Crystal record: InAl4Sb5 (R3m)

The starting structure is that of AlSb (F-43m), with 1/5 of the Al replaced by In in one ordered arrangement.

PBEsol: plane-wave DFT (VASP), gave the structure
HSE06+D3(BJ): hybrid DFT (VASP), at the PBEsol geometry
PET-OMAD-S: machine-learned potential, relaxed for itself

Computing times, on virtual CPUs of a shared server
Method | k-points | One run
PBEsol (VASP) | 6×6×1 | 95 s on 1 CPU
mBJ (VASP) | 6×6×1 | 33 min on 1 CPU
HSE06+D3(BJ) (VASP) | 4×4×1 | 9.5 min on 2 CPUs
PET-OMAD-S | n/a | under 1 s on 1 CPU
One run is the wall time to compute the 10-atom cell from scratch, at fixed geometry with those k-points, plus any analysis of its bands, orbitals and charges, which differs between methods.

data_InAl4Sb5
_symmetry_space_group_name_H-M 'R3m'
_symmetry_Int_Tables_number 160
_cell_length_a 4.415
_cell_length_b 4.415
_cell_length_c 53.918
_cell_angle_alpha 90
_cell_angle_beta 90
_cell_angle_gamma 120
loop_
_atom_site_label
_atom_site_fract_x
_atom_site_fract_y
_atom_site_fract_z
Al1 0 0 0.9993
Al2 0 0 0.6005
Al3 0 0 0.2016
Al4 0 0 0.3981
In1 0 0 0.8004
Sb1 0 0 0.65
Sb2 0 0 0.2512
Sb3 0 0 0.8525
Sb4 0 0 0.4474
Sb5 0 0 0.0489

Al has 4 Sb at 2.66 to 2.69 Å; In has 4 Sb at 2.76 to 2.81 Å.

Property | Method and value
Band gap (eV) | PBEsol gives 0.81, HSE06+D3(BJ) gives 1.53
Formation energy (eV/atom) | PBEsol gives −0.091, PET-OMAD-S gives −0.101
Volume per atom (Å³) | PBEsol gives 30.33, PET-OMAD-S gives 30.15
Bulk modulus (GPa) | PET-OMAD-S gives 49
Harmonic-mean electron mass (m_e) | PBEsol gives 0.163
Harmonic-mean hole mass (m_e) | PBEsol gives 0.16

In PBEsol the gap is nearly direct; the valence edge is mainly Sb p; the conduction edge is mainly Al s and Sb s. Local-orbital AM05 in the program SIESTA disagrees on the harmonic-mean electron mass, giving 0.071 m_e.

At 0 K, PBEsol finds no imaginary vibration at the zone centre.